Relaxed structures: In5GaN6

In In5GaN6, every N atom was replaced by P, As or Sb. Each began in the structure of In5GaN6, and the atoms and the lattice relaxed within its symmetry.

In5GaAs6 (P3m1), relaxed in PBE (VASP):
{"group": "P3m1", "cell": {"a": 4.316, "c": 21.317}, "sites": [["As", "1b", "1/3", "2/3", 0.1293], ["As", "1b", "1/3", "2/3", 0.4523], ["As", "1b", "1/3", "2/3", 0.7908], ["As", "1c", "2/3", "1/3", 0.2994], ["As", "1c", "2/3", "1/3", 0.6216], ["As", "1c", "2/3", "1/3", 0.9601], ["Ga", "1b", "1/3", "2/3", 0.3346], ["In", "1b", "1/3", "2/3", 0.0037], ["In", "1b", "1/3", "2/3", 0.6651], ["In", "1c", "2/3", "1/3", 0.173], ["In", "1c", "2/3", "1/3", 0.4958], ["In", "1c", "2/3", "1/3", 0.8343]]}
